Relaxed structures: Nb4CN3

In Nb4CN3, every Nb atom was replaced by Ti, Zr or Hf. Each began in the structure of Nb4CN3, and the atoms and the lattice relaxed within its symmetry.

Nb4CN3 (P-3m1), relaxed in r2SCAN (our DFT code):
{"group": "P-3m1", "cell": {"a": 3.0, "c": 11.065}, "sites": [["C", "1b", 0, 0, 0.5], ["N", "1a", 0, 0, 0], ["N", "2c", 0, 0, 0.2482], ["Nb", "2d", "1/3", "2/3", 0.3787], ["Nb", "2d", "1/3", "2/3", 0.874]]}

Nb4CN3 (P-3m1), relaxed in r2SCAN+SOC (our DFT code):
{"group": "P-3m1", "cell": {"a": 3.0, "c": 11.065}, "sites": [["C", "1b", 0, 0, 0.5], ["N", "1a", 0, 0, 0], ["N", "2c", 0, 0, 0.2482], ["Nb", "2d", "1/3", "2/3", 0.3787], ["Nb", "2d", "1/3", "2/3", 0.874]]}

Nb4CN3 (P-3m1), relaxed in r2SCAN-L (VASP):
{"group": "P-3m1", "cell": {"a": 3.005, "c": 11.093}, "sites": [["C", "1b", 0, 0, 0.5], ["N", "1a", 0, 0, 0], ["N", "2c", 0, 0, 0.2482], ["Nb", "2d", "1/3", "2/3", 0.3786], ["Nb", "2d", "1/3", "2/3", 0.8741]]}

Ti4CN3 (P-3m1), relaxed in r2SCAN (our DFT code):
{"group": "P-3m1", "cell": {"a": 2.953, "c": 10.243}, "sites": [["C", "1b", 0, 0, 0.5], ["N", "1a", 0, 0, 0], ["N", "2c", 0, 0, 0.2468], ["Ti", "2d", "1/3", "2/3", 0.3775], ["Ti", "2d", "1/3", "2/3", 0.8751]]}

Ti4CN3 (P-3m1), relaxed in PBEsol (our DFT code):
{"group": "P-3m1", "cell": {"a": 2.935, "c": 10.151}, "sites": [["C", "1b", 0, 0, 0.5], ["N", "1a", 0, 0, 0], ["N", "2c", 0, 0, 0.2471], ["Ti", "2d", "1/3", "2/3", 0.3769], ["Ti", "2d", "1/3", "2/3", 0.8749]]}

Ti4CN3 (P-3m1), relaxed in r2SCAN+SOC (our DFT code):
{"group": "P-3m1", "cell": {"a": 2.952, "c": 10.243}, "sites": [["C", "1b", 0, 0, 0.5], ["N", "1a", 0, 0, 0], ["N", "2c", 0, 0, 0.2468], ["Ti", "2d", "1/3", "2/3", 0.3775], ["Ti", "2d", "1/3", "2/3", 0.8751]]}

Ti4CN3 (P-3m1), relaxed in r2SCAN-L (VASP):
{"group": "P-3m1", "cell": {"a": 2.958, "c": 10.263}, "sites": [["C", "1b", 0, 0, 0.5], ["N", "1a", 0, 0, 0], ["N", "2c", 0, 0, 0.247], ["Ti", "2d", "1/3", "2/3", 0.3774], ["Ti", "2d", "1/3", "2/3", 0.875]]}

Zr4CN3 (P-3m1), relaxed in r2SCAN+SOC (our DFT code):
{"group": "P-3m1", "cell": {"a": 3.21, "c": 11.042}, "sites": [["C", "1b", 0, 0, 0.5], ["N", "1a", 0, 0, 0], ["N", "2c", 0, 0, 0.2455], ["Zr", "2d", "1/3", "2/3", 0.3771], ["Zr", "2d", "1/3", "2/3", 0.8758]]}

Zr4CN3 (P-3m1), relaxed in r2SCAN-L (VASP):
{"group": "P-3m1", "cell": {"a": 3.214, "c": 11.053}, "sites": [["C", "1b", 0, 0, 0.5], ["N", "1a", 0, 0, 0], ["N", "2c", 0, 0, 0.2456], ["Zr", "2d", "1/3", "2/3", 0.377], ["Zr", "2d", "1/3", "2/3", 0.8756]]}

Hf4CN3 (P-3m1), relaxed in r2SCAN+SOC (our DFT code):
{"group": "P-3m1", "cell": {"a": 3.165, "c": 10.913}, "sites": [["C", "1b", 0, 0, 0.5], ["Hf", "2d", "1/3", "2/3", 0.3782], ["Hf", "2d", "1/3", "2/3", 0.8757], ["N", "1a", 0, 0, 0], ["N", "2c", 0, 0, 0.2456]]}

Hf4CN3 (P-3m1), relaxed in r2SCAN-L (VASP):
{"group": "P-3m1", "cell": {"a": 3.165, "c": 10.917}, "sites": [["C", "1b", 0, 0, 0.5], ["Hf", "2d", "1/3", "2/3", 0.3779], ["Hf", "2d", "1/3", "2/3", 0.8757], ["N", "1a", 0, 0, 0], ["N", "2c", 0, 0, 0.2457]]}

Hf4CN3 (P-3m1), held on the lattice of Nb4CN3, relaxed in r2SCAN (our DFT code):
{"group": "P-3m1", "cell": {"a": 3.0, "c": 11.065}, "sites": [["C", "1b", 0, 0, 0.5], ["Hf", "2d", "1/3", "2/3", 0.3778], ["Hf", "2d", "1/3", "2/3", 0.8759], ["N", "1a", 0, 0, 0], ["N", "2c", 0, 0, 0.2463]]}

Hf4CN3 (P-3m1), held on the lattice of Nb4CN3, relaxed in PBEsol (our DFT code):
{"group": "P-3m1", "cell": {"a": 2.985, "c": 10.947}, "sites": [["C", "1b", 0, 0, 0.5], ["Hf", "2d", "1/3", "2/3", 0.3771], ["Hf", "2d", "1/3", "2/3", 0.8756], ["N", "1a", 0, 0, 0], ["N", "2c", 0, 0, 0.2465]]}

Hf4CN3 (P-3m1), held on the lattice of Nb4CN3, relaxed in r2SCAN+SOC (our DFT code):
{"group": "P-3m1", "cell": {"a": 3.0, "c": 11.065}, "sites": [["C", "1b", 0, 0, 0.5], ["Hf", "2d", "1/3", "2/3", 0.3778], ["Hf", "2d", "1/3", "2/3", 0.8759], ["N", "1a", 0, 0, 0], ["N", "2c", 0, 0, 0.2463]]}

Hf4CN3 (P-3m1), held on the lattice of Nb4CN3, relaxed in r2SCAN-L (VASP):
{"group": "P-3m1", "cell": {"a": 3.005, "c": 11.093}, "sites": [["C", "1b", 0, 0, 0.5], ["Hf", "2d", "1/3", "2/3", 0.3775], ["Hf", "2d", "1/3", "2/3", 0.8758], ["N", "1a", 0, 0, 0], ["N", "2c", 0, 0, 0.2464]]}
